Computed properties of RuNiCuGa (F-43m)

RuNiCuGa was modelled from RuNiZnGa (F-43m) by replacing Zn by Cu.

We optimised the atoms and lattice with plane-wave r2SCAN in our DFT code, keeping the symmetry. For comparison we relaxed it with the hybrid HSE06 (our DFT code).

Computing times, on virtual CPUs of a shared AMD EPYC server
Method | k-points | One run
r2SCAN (our DFT code) | 10×10×10 | 21 s on 1 CPU
LAK (VASP) | 10×10×10 | not given
HSE06 (our DFT code) | 8×8×8 | 56 s on 2 CPUs
HISS (our DFT code) | 8×8×8 | 59 s on 2 CPUs
PBEsol+DMFT (w2dynamics) | 18×18×18 | not given
One run is the wall time to compute the 4-atom cell from scratch, at fixed geometry with those k-points, plus any analysis of its bands, orbitals and charges, which differs between methods. DMFT's k-points and times are for primitive cells, which can have fewer atoms, and one run covers its bands and all the iterations of its loop.

The properties listed below are for a state with no moment on Ni. The plasma energy is the unscreened one, from the bands' slopes on the Fermi surface, which was sampled on a fine grid of its own, and not on the k-mesh. It is not the plasmon's energy, which is shifted by transitions between bands. Among metals that have been measured, Drude fits to optical data mostly come within 10% of such values for simple and noble metals. They are up to about 40% lower for transition metals and their compounds, and lower still for strongly correlated ones. The resistivity is only the part that phonons cause in a perfect, ordered crystal, by the Boltzmann equation with harmonic phonons and no thermal expansion. In tests, half of 74 compounds measured 1.1 to 2 times r2SCAN's value, or 1.2 to 2.1 times PBEsol's, in part from their defects. A quarter measured more, carbides often several times as much, and a few about a third less than was computed. HSE06 tends to make a metal's bands too wide and its moments too large, so a GGA is often nearer to measurement.

Method | Formation energy (eV/atom) | Volume per atom (Å³) | Resistivity from phonons at 300 K (mean over directions), in μΩ cm | Drude plasma energy (mean over directions), in eV
r2SCAN | −0.087 | 12.31 | 14.20 | 5.05
HSE06 | −0.110 | 12.35 | n/a | n/a

It has no band gap in r2SCAN, and the states at the Fermi level are mainly Ru d and Ni d. It has none in HSE06 or HISS either. VdW-DF2 in the program VASP disagrees on the volume per atom, giving 13.82 Å³. Dynamical mean-field theory (PBEsol+DMFT in w2dynamics; U = 8.5 eV and J = 0.93 eV on Ni d; U = 4.7 eV and J = 0.62 eV on Ru d) describes the paramagnet at 600 K. Such results depend on U and J. The paramagnet is a Fermi liquid. It has a mass enhancement of 1.3 and no large unscreened d moment.

At 0 K, r2SCAN finds no imaginary vibration in a supercell of 256 atoms.

The crystal is cubic, F-43m (No. 216), with a = 5.818 Å. Its sites are Ni 4a (0, 0, 0); Cu 4c (1/4, 1/4, 1/4); Ga 4d (1/4, 1/4, 3/4); Ru 4b (0, 0, 1/2).